Crystal record: AgInGeTe2S2 (C2)

AgInGeTe2S2 was built from AgInGeS4 (I-4) by replacing 50% of the S by Te in an ordered pattern.

Our DFT code relaxed the cell in PBEsol, with our DFT code's soft PAW datasets, plane waves to 420 eV, Gaussian smearing of 0.02 eV. That geometry also served for G0W0@PBEsol (VASP).

Computing times, on virtual CPUs of a shared AMD EPYC server
Method | k-points | One run
PBEsol (our DFT code) | 6×6×6 | 1.7 min on 1 CPU
r2SCAN (our DFT code) | 6×6×6 | 86 s on 1 CPU
MS-B86bl (VASP) | 6×6×6 | not given
HSE06 (our DFT code) | 3×3×3 | 78 s on 1 CPU
LC-ωPBE (our DFT code) | 3×3×3 | 2.1 min on 1 CPU
G0W0@PBEsol (VASP) | 3×3×3 | not given
evGW0@r2SCAN (VASP) | 2×2×2 | not given
RPA@r2SCAN (VASP) | n/a | not given
One run is the wall time to compute the 7-atom cell from scratch, at fixed geometry with those k-points, plus any analysis of its bands, orbitals and charges, which differs between methods. The RPA's time for a cell covers about twenty starts of its program, on the primitive cell and several k-meshes, which count as one run.

The G0W0@PBEsol k-mesh misses a band edge, which was reached by a step of 0.17 eV along the PBEsol bands. Spin-orbit coupling is left out of the properties listed below, though the crystal holds Te. The formation energy's elemental references include the S8 molecule.

data_AgInGeTe2S2
_symmetry_space_group_name_H-M 'C2'
_symmetry_Int_Tables_number 5
_cell_length_a 8.237
_cell_length_b 10.784
_cell_length_c 5.921
_cell_angle_alpha 90
_cell_angle_beta 131.89
_cell_angle_gamma 90
loop_
_atom_site_label
_atom_site_fract_x
_atom_site_fract_y
_atom_site_fract_z
Te1 0.2332 0.3556 0.5159
S1 0.278 0.1404 0.049
Ge1 0 0.7396 0.5
Ag1 0 0.014 0
In1 0 0.5043 0

At 0 K, PBEsol finds no imaginary vibration at the zone centre. Its PBEsol energy of mixing from AgInGeS4 and AgInGeTe4 in the I-4 structure is +12 meV/atom. The RPA's numerical error is about 5 meV per atom in a crystal with a clear gap and 15 in one without, or at times three times that, so it doesn't resolve smaller differences. In RPA@r2SCAN (VASP), at the PBEsol geometry and so with some strain energy, this crystal's formation energy from the elements is −0.362 eV/atom, and its energy of mixing from AgInGeS4 and AgInGeTe4 in the I-4 structure is 20.9 meV/atom.

Method | Band gap (eV) | Formation energy (eV/atom) | Volume per atom (Å³) | Bulk modulus (GPa)
PBEsol | 0.88 | −0.247 | 27.97 | 29
G0W0@PBEsol | 1.62 | n/a | n/a | n/a

In PBEsol the gap is indirect; the valence edge is mainly Te p and S p; the conduction edge is mainly Te p and Ge s. The self-consistent evGW0@r2SCAN in the program VASP gives a band gap of 1.75 eV. LC-ωPBE typically makes a semiconductor's gap 4.5 eV too wide. The hybrid LC-ωPBE in our DFT code disagrees on the band gap, giving 5.92 eV. MS-B86bl in the program VASP disagrees on the volume per atom, giving 30.30 Å³.